Relaxed structures: InI

In InI, every In atom was replaced by Cu or Tl. Each began in the structure of InI, and the atoms and the lattice relaxed within its symmetry.

InI (Cmcm), relaxed in PBE (GPAW):
{"group": "Cmcm", "cell": {"a": 4.873, "b": 13.025, "c": 4.919}, "sites": [["I", "4c", 0, 0.1439, 0.25], ["In", "4c", 0, 0.3945, 0.25]]}

InI (Cmcm), relaxed in revTPSS (VASP):
{"group": "Cmcm", "cell": {"a": 4.758, "b": 12.533, "c": 4.769}, "sites": [["I", "4c", 0, 0.1451, 0.25], ["In", "4c", 0, 0.4047, 0.25]]}

InI (Cmcm), relaxed in revPBE (SIESTA):
{"group": "Cmcm", "cell": {"a": 4.892, "b": 13.308, "c": 5.096}, "sites": [["I", "4c", 0, 0.1399, 0.25], ["In", "4c", 0, 0.3888, 0.25]]}

CuI (Cmcm), unstable to distortion according to a learned potential, relaxed in r2SCAN (VASP):
{"group": "Cmcm", "cell": {"a": 3.809, "b": 13.725, "c": 3.862}, "sites": [["Cu", "4c", 0, 0.4407, 0.25], ["I", "4c", 0, 0.1258, 0.25]]}

CuI (Cmcm), unstable to distortion according to a learned potential, relaxed in PBEsol (Quantum ESPRESSO):
{"group": "Cmcm", "cell": {"a": 3.746, "b": 12.979, "c": 3.798}, "sites": [["Cu", "4c", 0, 0.4375, 0.25], ["I", "4c", 0, 0.13, 0.25]]}

CuI (Cmcm), unstable to distortion according to a learned potential, relaxed in PBE (GPAW):
{"group": "Cmcm", "cell": {"a": 3.831, "b": 14.291, "c": 3.886}, "sites": [["Cu", "4c", 0, 0.4422, 0.25], ["I", "4c", 0, 0.1219, 0.25]]}

CuI (Cmcm), unstable to distortion according to a learned potential, relaxed in revTPSS (VASP):
{"group": "Cmcm", "cell": {"a": 3.768, "b": 12.865, "c": 3.852}, "sites": [["Cu", "4c", 0, 0.4385, 0.25], ["I", "4c", 0, 0.1306, 0.25]]}

CuI (Cmcm), unstable to distortion according to a learned potential, relaxed in revPBE (SIESTA):
{"group": "Cmcm", "cell": {"a": 3.857, "b": 14.726, "c": 3.956}, "sites": [["Cu", "4c", 0, 0.4454, 0.25], ["I", "4c", 0, 0.1181, 0.25]]}

TlI (Cmcm), unstable to distortion according to a learned potential, relaxed in PBE (GPAW):
{"group": "Cmcm", "cell": {"a": 4.76, "b": 13.477, "c": 5.273}, "sites": [["I", "4c", 0, 0.1338, 0.25], ["Tl", "4c", 0, 0.3829, 0.25]]}

TlI (Cmcm), unstable to distortion according to a learned potential, relaxed in revTPSS (VASP):
{"group": "Cmcm", "cell": {"a": 4.58, "b": 12.842, "c": 5.289}, "sites": [["I", "4c", 0, 0.1345, 0.25], ["Tl", "4c", 0, 0.3967, 0.25]]}

TlI (Cmcm), unstable to distortion according to a learned potential, relaxed in revPBE (SIESTA):
{"group": "Cmcm", "cell": {"a": 4.794, "b": 13.745, "c": 5.396}, "sites": [["I", "4c", 0, 0.1289, 0.25], ["Tl", "4c", 0, 0.3776, 0.25]]}
